Relaxed structures: KLiHgF6

One point defect at a time was put into KLiHgF6: K interstitial; He interstitial. The perfect cell has 27 atoms. Its lattice was held, and the atoms relaxed.

A neutral K interstitial in KLiHgF6 (P312), 27-atom cell, relaxed in r2SCAN:
{"group": "R32", "cell": {"a": 9.3, "c": 17.377}, "sites": [["F", "18f", 0.0676, 0.1927, 0.4308], ["F", "18f", 0.0731, 0.2152, 0.7604], ["F", "18f", 0.0828, 0.8778, 0.1089], ["Hg", "9e", 0, 0.3261, 0.5], ["K", "3a", 0, 0, 0], ["K", "9d", 0, 0.6395, 0], ["Li", "3b", 0, 0, 0.5], ["Li", "6c", 0, 0, 0.1725]]}

A neutral K interstitial in KLiHgF6 (P312), 27-atom cell, relaxed in PBEsol:
{"group": "R32", "cell": {"a": 9.351, "c": 17.321}, "sites": [["F", "18f", 0.0673, 0.1928, 0.9303], ["F", "18f", 0.0752, 0.2139, 0.2605], ["F", "18f", 0.0903, 0.8847, 0.6079], ["Hg", "9d", 0, 0.3273, 0], ["K", "3b", 0, 0, 0.5], ["K", "9e", 0, 0.6375, 0.5], ["Li", "3a", 0, 0, 0], ["Li", "6c", 0, 0, 0.3247]]}

A neutral K interstitial in KLiHgF6 (P312), 27-atom cell, relaxed in r2SCAN+SOC:
{"group": "R32", "cell": {"a": 9.302, "c": 17.381}, "sites": [["F", "18f", 0.0711, 0.195, 0.4315], ["F", "18f", 0.0731, 0.2153, 0.7609], ["F", "18f", 0.0837, 0.8786, 0.1086], ["Hg", "9e", 0, 0.3259, 0.5], ["K", "3a", 0, 0, 0], ["K", "9d", 0, 0.6405, 0], ["Li", "3b", 0, 0, 0.5], ["Li", "6c", 0, 0, 0.1721]]}

A neutral He interstitial in KLiHgF6 (P312), 27-atom cell, relaxed in r2SCAN:
{"group": "R32", "cell": {"a": 9.3, "c": 17.377}, "sites": [["F", "18f", 0.083, 0.871, 0.4329], ["F", "18f", 0.0832, 0.8675, 0.765], ["F", "18f", 0.0937, 0.8764, 0.1056], ["He", "3a", 0, 0, 0], ["Hg", "3b", 0, 0, 0.5], ["Hg", "6c", 0, 0, 0.1702], ["K", "9d", 0, 0.3341, 0], ["Li", "9e", 0, 0.668, 0.5]]}

A neutral He interstitial in KLiHgF6 (P312), 27-atom cell, relaxed in PBEsol:
{"group": "R32", "cell": {"a": 9.351, "c": 17.321}, "sites": [["F", "18f", 0.0821, 0.8714, 0.9327], ["F", "18f", 0.0824, 0.868, 0.2645], ["F", "18f", 0.0931, 0.8772, 0.6057], ["He", "3b", 0, 0, 0.5], ["Hg", "3a", 0, 0, 0], ["Hg", "6c", 0, 0, 0.3295], ["K", "9e", 0, 0.3347, 0.5], ["Li", "9d", 0, 0.6679, 0]]}

A neutral He interstitial in KLiHgF6 (P312), 27-atom cell, relaxed in r2SCAN+SOC:
{"group": "R32", "cell": {"a": 9.302, "c": 17.381}, "sites": [["F", "18f", 0.0838, 0.8721, 0.4332], ["F", "18f", 0.0843, 0.8686, 0.7654], ["F", "18f", 0.0945, 0.8773, 0.106], ["He", "3a", 0, 0, 0], ["Hg", "3b", 0, 0, 0.5], ["Hg", "6c", 0, 0, 0.1702], ["K", "9d", 0, 0.334, 0], ["Li", "9e", 0, 0.6679, 0.5]]}
